Crystal record: NbRhNi (P63/mmc)

This crystal was built from TaRhNi (P63/mmc) by replacing Ta by Nb.

How was it computed?
We optimised the atoms and lattice with plane-wave PBEsol in our DFT code, keeping the symmetry. We then ran TASK (VASP) on the result. For comparison we relaxed it with the hybrid HSE06 (our DFT code) and the machine-learned potential PET-OMat-S.

Computing times, on virtual CPUs of a shared AMD EPYC server
Method | k-points | One run
PBEsol (our DFT code) | 10×10×7 | 22 s on 1 CPU
TASK (VASP) | 10×10×7 | not given
r2SCAN (VASP) | 10×10×7 | not given
HSE06 (our DFT code) | 8×8×6 | 32 s on 4 CPUs
RPA@r2SCAN (VASP) | n/a | not given
PET-OMat-S | n/a | under 1 s on 1 CPU
One run is the wall time to compute the 6-atom cell from scratch, at fixed geometry with those k-points, plus any analysis of its bands, orbitals and charges, which differs between methods. The RPA's time for a cell covers about twenty starts of its program, on the primitive cell and several k-meshes, which count as one run.

The properties listed below are for a state with no moment on Ni. HSE06 tends to make a metal's bands too wide and its moments too large, so a GGA is often nearer to measurement. TASK is a meta-GGA for band gaps, whose exchange depends strongly on the kinetic energy density, with LDA correlation. The density of states is a broadened average over interpolated bands, and can be 20% or more from the value at the Fermi level itself.

What does the calculation predict?
Property | PBEsol | HSE06 | PET-OMat-S | TASK
Formation energy (eV/atom) | −0.375 | −0.428 | −0.321 | n/a
Volume per atom (Å³) | 13.67 | 13.68 | 14.26 | n/a
Bulk modulus (GPa) | 250 | 253 | 219 | n/a
Density of states at E_F (states/eV per atom) | 0.57 | 0.22 | n/a | 0.49
Shear modulus (GPa) | 82 | 85 | 58 | n/a
Debye temperature from elasticity (K) | 394 | 403 | 335 | n/a
Highest phonon at Γ (cm⁻¹) | 260 | 265 | 240 | n/a

It has no band gap in PBEsol, and the states at the Fermi level are mainly Nb d and Rh d. It has none in HSE06 either.

What is known of its stability?
At 0 K, PBEsol finds no imaginary vibration at the zone centre. The RPA's numerical error is about 5 meV per atom in a crystal with a clear gap and 15 in one without, or at times three times that, so it doesn't resolve smaller differences. Its formation energies count from magnetic elements whose own energies can be 0.1 to 0.2 eV per atom off. In RPA@r2SCAN (VASP), at the PBEsol geometry and so with some strain energy, this crystal's formation energy from the elements is −0.341 eV/atom.

Where are the atoms?
Hexagonal, P63/mmc (No. 194), with a = 4.230 Å, c = 5.294 Å
Ni 2d (2/3, 1/3, 1/4)
Rh 2a (0, 0, 0)
Nb 2c (1/3, 2/3, 1/4)